Relaxed structures: CuTlTe2

In CuTlTe2, every Cu atom was replaced by Li, Ag or Au. Each began in the structure of CuTlTe2, and the atoms and the lattice relaxed within its symmetry.

LiTlTe2 (I-42d), relaxed in PBEsol (GPAW):
{"group": "I-42d", "cell": {"a": 6.436, "c": 12.878}, "sites": [["Li", "4a", 0, 0, 0], ["Te", "8d", 0.2341, 0.75, 0.125], ["Tl", "4b", 0, 0, 0.5]]}

AgTlTe2 (I-42d), relaxed in PBEsol (GPAW):
{"group": "I-42d", "cell": {"a": 6.451, "c": 13.0}, "sites": [["Ag", "4a", 0, 0, 0], ["Te", "8d", 0.2311, 0.75, 0.125], ["Tl", "4b", 0, 0, 0.5]]}

AuTlTe2 (I-42d), relaxed in r2SCAN (VASP):
{"group": "I-42d", "cell": {"a": 6.495, "c": 13.136}, "sites": [["Au", "4a", 0, 0, 0], ["Te", "8d", 0.2234, 0.75, 0.125], ["Tl", "4b", 0, 0, 0.5]]}
